Relaxed structures: Ga2PSb

In Ga2PSb, every Ga atom was replaced by B, Al or In. Each began in the structure of Ga2PSb, and the atoms and the lattice relaxed within its symmetry.

Ga2PSb (C2/m), relaxed in optB86b-vdW (VASP):
{"group": "C2/m", "cell": {"a": 6.45, "b": 3.699, "c": 7.137, "beta": 107.21}, "sites": [["Ga", "4i", 0.2338, 0, 0.2027], ["P", "2b", 0, 0.5, 0], ["Sb", "2c", 0, 0, 0.5]]}

Ga2PSb (C2/m), relaxed in SOGGA11 (VASP):
{"group": "C2/m", "cell": {"a": 6.484, "b": 3.705, "c": 7.122, "beta": 107.04}, "sites": [["Ga", "4i", 0.2343, 0, 0.206], ["P", "2b", 0, 0.5, 0], ["Sb", "2c", 0, 0, 0.5]]}

Ga2PSb (C2/m), relaxed in r2SCAN (our DFT code):
{"group": "C2/m", "cell": {"a": 6.45, "b": 3.706, "c": 7.049, "beta": 107.41}, "sites": [["Ga", "4i", 0.2341, 0, 0.2042], ["P", "2b", 0, 0.5, 0], ["Sb", "2c", 0, 0, 0.5]]}

Ga2PSb (C2/m), relaxed in HSE06 (our DFT code):
{"group": "C2/m", "cell": {"a": 6.401, "b": 3.69, "c": 7.154, "beta": 108.23}, "sites": [["Ga", "4i", 0.2363, 0, 0.2031], ["P", "2b", 0, 0.5, 0], ["Sb", "2c", 0, 0, 0.5]]}

Ga2PSb (C2/m), relaxed in HSE12s (our DFT code):
{"group": "C2/m", "cell": {"a": 6.4, "b": 3.689, "c": 7.147, "beta": 108.26}, "sites": [["Ga", "4i", 0.2363, 0, 0.203], ["P", "2b", 0, 0.5, 0], ["Sb", "2c", 0, 0, 0.5]]}

Ga2PSb (C2/m), relaxed in LDA (CP2K):
{"group": "C2/m", "cell": {"a": 6.359, "b": 3.659, "c": 6.993, "beta": 107.38}, "sites": [["Ga", "4i", 0.2344, 0, 0.2041], ["P", "2b", 0, 0.5, 0], ["Sb", "2c", 0, 0, 0.5]]}

B2PSb (C2/m), unstable to distortion according to a learned potential, relaxed in PBEsol (our DFT code):
{"group": "C2/m", "cell": {"a": 5.625, "b": 3.243, "c": 5.82, "beta": 108.51}, "sites": [["B", "4i", 0.2329, 0, 0.1989], ["P", "2b", 0, 0.5, 0], ["Sb", "2c", 0, 0, 0.5]]}

B2PSb (C2/m), unstable to distortion according to a learned potential, relaxed in r2SCAN (our DFT code):
{"group": "C2/m", "cell": {"a": 5.655, "b": 3.267, "c": 5.874, "beta": 108.41}, "sites": [["B", "4i", 0.233, 0, 0.1994], ["P", "2b", 0, 0.5, 0], ["Sb", "2c", 0, 0, 0.5]]}

B2PSb (C2/m), unstable to distortion according to a learned potential, relaxed in HSE06 (our DFT code):
{"group": "C2/m", "cell": {"a": 5.606, "b": 3.24, "c": 5.872, "beta": 108.31}, "sites": [["B", "4i", 0.2331, 0, 0.1985], ["P", "2b", 0, 0.5, 0], ["Sb", "2c", 0, 0, 0.5]]}

B2PSb (C2/m), unstable to distortion according to a learned potential, relaxed in HSE12s (our DFT code):
{"group": "C2/m", "cell": {"a": 5.598, "b": 3.237, "c": 5.867, "beta": 108.29}, "sites": [["B", "4i", 0.2329, 0, 0.1982], ["P", "2b", 0, 0.5, 0], ["Sb", "2c", 0, 0, 0.5]]}

Al2PSb (C2/m), relaxed in PBEsol (our DFT code):
{"group": "C2/m", "cell": {"a": 6.335, "b": 3.686, "c": 6.956, "beta": 108.2}, "sites": [["Al", "4i", 0.2368, 0, 0.2081], ["P", "2b", 0, 0.5, 0], ["Sb", "2c", 0, 0, 0.5]]}

Al2PSb (C2/m), relaxed in r2SCAN (our DFT code):
{"group": "C2/m", "cell": {"a": 6.414, "b": 3.717, "c": 6.919, "beta": 108.4}, "sites": [["Al", "4i", 0.2372, 0, 0.2101], ["P", "2b", 0, 0.5, 0], ["Sb", "2c", 0, 0, 0.5]]}

Al2PSb (C2/m), relaxed in HSE06 (our DFT code):
{"group": "C2/m", "cell": {"a": 6.342, "b": 3.712, "c": 6.936, "beta": 108.13}, "sites": [["Al", "4i", 0.2373, 0, 0.209], ["P", "2b", 0, 0.5, 0], ["Sb", "2c", 0, 0, 0.5]]}

Al2PSb (C2/m), relaxed in HSE12s (our DFT code):
{"group": "C2/m", "cell": {"a": 6.34, "b": 3.701, "c": 6.935, "beta": 108.08}, "sites": [["Al", "4i", 0.2371, 0, 0.2087], ["P", "2b", 0, 0.5, 0], ["Sb", "2c", 0, 0, 0.5]]}

In2PSb (C2/m), relaxed in PBEsol (our DFT code):
{"group": "C2/m", "cell": {"a": 6.818, "b": 3.924, "c": 7.462, "beta": 107.49}, "sites": [["In", "4i", 0.2372, 0, 0.2125], ["P", "2b", 0, 0.5, 0], ["Sb", "2c", 0, 0, 0.5]]}

In2PSb (C2/m), relaxed in optB86b-vdW (VASP):
{"group": "C2/m", "cell": {"a": 6.888, "b": 3.969, "c": 7.537, "beta": 107.54}, "sites": [["In", "4i", 0.2371, 0, 0.2123], ["P", "2b", 0, 0.5, 0], ["Sb", "2c", 0, 0, 0.5]]}

In2PSb (C2/m), relaxed in SOGGA11 (VASP):
{"group": "C2/m", "cell": {"a": 6.908, "b": 4.01, "c": 7.518, "beta": 108.24}, "sites": [["In", "4i", 0.2389, 0, 0.2156], ["P", "2b", 0, 0.5, 0], ["Sb", "2c", 0, 0, 0.5]]}

In2PSb (C2/m), relaxed in r2SCAN (our DFT code):
{"group": "C2/m", "cell": {"a": 6.903, "b": 3.993, "c": 7.448, "beta": 108.25}, "sites": [["In", "4i", 0.2385, 0, 0.2145], ["P", "2b", 0, 0.5, 0], ["Sb", "2c", 0, 0, 0.5]]}

In2PSb (C2/m), relaxed in HSE06 (our DFT code):
{"group": "C2/m", "cell": {"a": 6.876, "b": 3.957, "c": 7.479, "beta": 107.93}, "sites": [["In", "4i", 0.238, 0, 0.2129], ["P", "2b", 0, 0.5, 0], ["Sb", "2c", 0, 0, 0.5]]}

In2PSb (C2/m), relaxed in HSE12s (our DFT code):
{"group": "C2/m", "cell": {"a": 6.871, "b": 3.957, "c": 7.466, "beta": 107.95}, "sites": [["In", "4i", 0.238, 0, 0.2129], ["P", "2b", 0, 0.5, 0], ["Sb", "2c", 0, 0, 0.5]]}

In2PSb (C2/m), relaxed in LDA (CP2K):
{"group": "C2/m", "cell": {"a": 6.791, "b": 3.93, "c": 7.374, "beta": 108.01}, "sites": [["In", "4i", 0.2382, 0, 0.214], ["P", "2b", 0, 0.5, 0], ["Sb", "2c", 0, 0, 0.5]]}

Al2PSb (C2/m), held on the lattice of Ga2PSb, relaxed in r2SCAN (our DFT code):
{"group": "C2/m", "cell": {"a": 6.45, "b": 3.706, "c": 7.049, "beta": 107.41}, "sites": [["Al", "4i", 0.2356, 0, 0.2082], ["P", "2b", 0, 0.5, 0], ["Sb", "2c", 0, 0, 0.5]]}

Al2PSb (C2/m), held on the lattice of Ga2PSb, relaxed in HSE06 (our DFT code):
{"group": "C2/m", "cell": {"a": 6.401, "b": 3.689, "c": 7.154, "beta": 108.19}, "sites": [["Al", "4i", 0.2371, 0, 0.2066], ["P", "2b", 0, 0.5, 0], ["Sb", "2c", 0, 0, 0.5]]}

Al2PSb (C2/m), held on the lattice of Ga2PSb, relaxed in HSE12s (our DFT code):
{"group": "C2/m", "cell": {"a": 6.4, "b": 3.688, "c": 7.148, "beta": 108.21}, "sites": [["Al", "4i", 0.237, 0, 0.2063], ["P", "2b", 0, 0.5, 0], ["Sb", "2c", 0, 0, 0.5]]}
